Relaxed structures: W3Ag

In W3Ag, every W atom was replaced by Nb, Mo or Ta. Each began in the structure of W3Ag, and the atoms and the lattice relaxed within its symmetry.

W3Ag (Pm-3m), relaxed in PBE+SOC (VASP):
{"group": "Pm-3m", "cell": {"a": 4.002}, "sites": [["Ag", "1a", 0, 0, 0], ["W", "3c", 0, 0.5, 0.5]]}

W3Ag (Pm-3m), relaxed in WC (SIESTA):
{"group": "Pm-3m", "cell": {"a": 3.982}, "sites": [["Ag", "1a", 0, 0, 0], ["W", "3c", 0, 0.5, 0.5]]}

Nb3Ag (Pm-3m), unstable to distortion according to a learned potential, relaxed in PBE+SOC (VASP):
{"group": "Pm-3m", "cell": {"a": 4.167}, "sites": [["Ag", "1a", 0, 0, 0], ["Nb", "3c", 0, 0.5, 0.5]]}

Nb3Ag (Pm-3m), unstable to distortion according to a learned potential, relaxed in WC (SIESTA):
{"group": "Pm-3m", "cell": {"a": 4.118}, "sites": [["Ag", "1a", 0, 0, 0], ["Nb", "3c", 0, 0.5, 0.5]]}

Mo3Ag (Pm-3m), relaxed in PBE+SOC (VASP):
{"group": "Pm-3m", "cell": {"a": 3.992}, "sites": [["Ag", "1a", 0, 0, 0], ["Mo", "3c", 0, 0.5, 0.5]]}

Mo3Ag (Pm-3m), relaxed in WC (SIESTA):
{"group": "Pm-3m", "cell": {"a": 3.962}, "sites": [["Ag", "1a", 0, 0, 0], ["Mo", "3c", 0, 0.5, 0.5]]}

Ta3Ag (Pm-3m), relaxed in PBE+SOC (VASP):
{"group": "Pm-3m", "cell": {"a": 4.159}, "sites": [["Ag", "1a", 0, 0, 0], ["Ta", "3c", 0, 0.5, 0.5]]}

Ta3Ag (Pm-3m), relaxed in WC (SIESTA):
{"group": "Pm-3m", "cell": {"a": 4.118}, "sites": [["Ag", "1a", 0, 0, 0], ["Ta", "3c", 0, 0.5, 0.5]]}

Nb3Ag (Pm-3m), held on the lattice of W3Ag, relaxed in PBEsol (our DFT code):
{"group": "Pm-3m", "cell": {"a": 3.969}, "sites": [["Ag", "1a", 0, 0, 0], ["Nb", "3c", 0, 0.5, 0.5]]}

Nb3Ag (Pm-3m), held on the lattice of W3Ag, relaxed in PBE+SOC (VASP):
{"group": "Pm-3m", "cell": {"a": 4.002}, "sites": [["Ag", "1a", 0, 0, 0], ["Nb", "3c", 0, 0.5, 0.5]]}

Nb3Ag (Pm-3m), held on the lattice of W3Ag, relaxed in r2SCAN (our DFT code):
{"group": "Pm-3m", "cell": {"a": 3.989}, "sites": [["Ag", "1a", 0, 0, 0], ["Nb", "3c", 0, 0.5, 0.5]]}

Nb3Ag (Pm-3m), held on the lattice of W3Ag, relaxed in WC (SIESTA):
{"group": "Pm-3m", "cell": {"a": 3.982}, "sites": [["Ag", "1a", 0, 0, 0], ["Nb", "3c", 0, 0.5, 0.5]]}
